Relaxed structures: CSi7

In CSi7, one Si atom in 28 (site 2 of 4) was replaced by B or P. All runs used one cell of 32 atoms, in which the atoms and the lattice relaxed.

B substituting for Si (site 2 of 4) in CSi7 (P-4m2), 1 in 28, relaxed in r2SCAN (VASP):
32
Lattice="0 7.1918 0 -7.222 0 0 3.611 3.5959 10.4301" pbc="T T T"
C -7.213 3.596 0.017
C -3.62 3.596 0.017
C -7.125 7.192 0.06
C -3.708 7.192 0.06
Si -5.417 3.596 1.03
Si -1.806 3.596 0.984
B -5.417 7.192 0.994
Si -1.806 7.192 0.992
Si -5.417 1.612 2.251
Si -5.417 5.58 2.251
Si -1.806 1.795 2.436
Si -1.806 5.397 2.436
Si -3.675 1.776 3.759
Si 0.064 1.776 3.759
Si -3.675 5.416 3.759
Si 0.064 5.416 3.759
Si -3.652 3.596 5.17
Si 0.04 3.596 5.17
Si -3.624 7.192 5.223
Si 0.013 7.192 5.223
Si -1.806 3.596 6.562
Si 1.806 3.596 6.646
Si -1.806 7.192 6.625
Si 1.806 7.192 6.675
Si -1.806 5.378 8.014
Si -1.806 9.005 8.014
Si 1.806 5.379 8.079
Si 1.806 9.005 8.079
Si -3.582 5.356 9.493
Si -0.029 5.356 9.493
Si -3.582 9.027 9.493
Si -0.029 9.027 9.493

B substituting for Si (site 2 of 4) in CSi7 (P-4m2), 1 in 28, relaxed in PBEsol (VASP):
32
Lattice="0 7.1793 0 -7.1886 0 0 3.5943 3.5896 10.4235" pbc="T T T"
C -7.175 3.59 0.021
C -3.608 3.59 0.021
C -7.049 7.179 0.069
C -3.734 7.179 0.069
B -5.391 7.179 0.942
Si -5.391 3.59 1.028
Si -1.797 3.59 0.967
Si -1.797 7.179 0.977
Si -5.391 1.589 2.225
Si -5.391 5.59 2.225
Si -1.797 1.793 2.43
Si -1.797 5.386 2.43
Si -3.67 1.77 3.75
Si 0.076 1.77 3.75
Si -3.67 5.409 3.75
Si 0.076 5.409 3.75
Si -3.643 3.59 5.16
Si 0.049 3.59 5.16
Si -3.615 7.179 5.22
Si 0.021 7.179 5.22
Si -1.797 3.59 6.551
Si -1.797 7.179 6.617
Si 1.797 3.59 6.655
Si 1.797 7.179 6.696
Si -1.797 5.37 8.006
Si -1.797 8.989 8.006
Si 1.797 5.364 8.099
Si 1.797 8.995 8.099
Si -3.554 5.349 9.509
Si -0.04 5.349 9.509
Si -3.554 9.01 9.509
Si -0.04 9.01 9.509

P substituting for Si (site 2 of 4) in CSi7 (P-4m2), 1 in 28, relaxed in r2SCAN (VASP):
32
Lattice="0 7.2515 0 -7.3915 0 0 3.6957 3.6257 10.3588" pbc="T T T"
C -3.612 7.251 0.009
C -0.084 7.251 0.009
P -5.544 7.251 0.945
Si -5.544 3.626 0.961
Si -1.848 3.626 0.99
Si -1.848 7.251 0.964
Si -5.544 1.775 2.372
Si -1.848 1.802 2.389
Si -1.848 5.449 2.389
Si -5.544 5.476 2.372
Si -3.694 1.793 3.766
Si -0.002 1.793 3.766
Si -3.694 5.458 3.766
Si -0.002 5.458 3.766
Si -3.715 3.626 5.165
Si 0.019 3.626 5.165
Si -3.686 7.251 5.208
Si -0.009 7.251 5.208
Si -1.848 3.626 6.547
Si 1.848 3.626 6.575
Si -1.848 7.251 6.616
Si 1.848 7.251 6.579
Si -1.848 5.413 8.001
Si 1.848 5.435 7.985
Si -1.848 9.09 8.001
Si 1.848 9.068 7.985
Si -3.707 5.43 9.382
Si 0.012 5.43 9.382
Si -3.707 9.073 9.382
Si 0.012 9.073 9.382
C 0 7.251 10.358
C 3.696 7.251 10.358

P substituting for Si (site 2 of 4) in CSi7 (P-4m2), 1 in 28, relaxed in PBEsol (VASP):
32
Lattice="0 7.2625 0 -7.3465 0 0 3.6733 3.6312 10.319" pbc="T T T"
C -7.289 7.262 0.029
C -3.73 7.262 0.029
Si -5.51 3.631 0.92
Si -1.837 7.262 0.928
Si -1.837 3.631 0.952
P -5.51 7.262 0.96
Si -5.51 1.802 2.345
Si -5.51 5.46 2.345
Si -1.837 1.804 2.355
Si -1.837 5.459 2.355
Si -3.674 1.79 3.743
Si 0.001 1.79 3.743
Si -3.674 5.472 3.743
Si 0.001 5.472 3.743
Si -3.694 3.631 5.132
Si 0.021 3.631 5.132
Si -3.69 7.262 5.191
Si 0.017 7.262 5.191
Si -1.837 3.631 6.515
Si 1.837 3.631 6.556
Si -1.837 7.262 6.559
Si 1.837 7.262 6.622
Si -1.837 5.436 7.945
Si -1.837 9.089 7.945
Si 1.837 5.414 8.004
Si 1.837 9.111 8.004
Si -3.651 5.442 9.373
Si -0.023 5.442 9.373
Si -3.651 9.083 9.373
Si -0.023 9.083 9.373
C -3.667 7.262 10.314
C -0.006 7.262 10.314
